Computed properties of Ti2Ag3Al3 (Pmmm)

This crystal was modelled from Ti2Zn3Al3 (Pmmm) by replacing Zn by Ag.

How was it computed?
Structure relaxed by r2SCAN in the program VASP. Also run on that structure: the hybrid HSE06 (VASP) and LDA (VASP). Relaxed separately: the machine-learned potential MACE-MPA-0.

Computing times, on virtual CPUs of a shared AMD EPYC server
Method | k-points | One run
r2SCAN (VASP) | 10×10×5 | not given
r2SCAN (GPAW) | 10×10×5 | 3.4 min on 8 CPUs
LDA (VASP) | 10×10×5 | not given
mBEEF (VASP) | 10×10×5 | not given
HSE06 (VASP) | 8×8×4 | not given
MACE-MPA-0 | n/a | under 1 s on 1 CPU
PBEsol+DMFT (w2dynamics) | 8×8×4 | not given
One run is the wall time to compute the 8-atom cell from scratch, at fixed geometry with those k-points, plus any analysis of its bands, orbitals and charges, which differs between methods. HSE06 (VASP) takes its exact exchange from every second k-point along each axis. DMFT's k-points and times are for primitive cells, which can have fewer atoms, and one run covers its bands and all the iterations of its loop.

HSE06 tends to make a metal's bands too wide and its moments too large, so a GGA is often nearer to measurement. The density of states is a broadened average over interpolated bands, and can be 20% or more from the value at the Fermi level itself.

Where are the atoms?
The crystal is orthorhombic (Pmmm). Its primitive cell in extended XYZ format, in Å:
8
Lattice="4.0928 0 0 0 4.1762 0 0 0 7.653" pbc="T T T"
Al 2.046 0 0
Al 2.046 0 3.827
Al 0 2.088 3.827
Ti 0 0 1.995
Ti 0 0 5.658
Ag 0 2.088 0
Ag 2.046 2.088 1.949
Ag 2.046 2.088 5.704

What is known of its stability?
At 0 K, MACE-MPA-0 finds no imaginary vibration in a supercell of 32 atoms.

What does the calculation predict?
Property | Method and value
Formation energy (eV/atom) | r2SCAN gives −0.163, MACE-MPA-0 gives −0.173
Volume per atom (Å³) | r2SCAN gives 16.35, MACE-MPA-0 gives 16.55
Bulk modulus (GPa) | MACE-MPA-0 gives 105
Density of states at E_F (states/eV per atom) | r2SCAN gives 0.69, HSE06 gives 0.49, LDA gives 0.76

It has no band gap in r2SCAN, and the states at the Fermi level are mainly Ti d. It has none in HSE06 either. Dynamical mean-field theory (PBEsol+DMFT in w2dynamics; U = 3.7 eV and J = 0.57 eV on Ti d) describes the paramagnet at 600 K. Such results depend on U and J. The paramagnet is a Fermi liquid. It has a mass enhancement of 1.2 and no large unscreened d moment.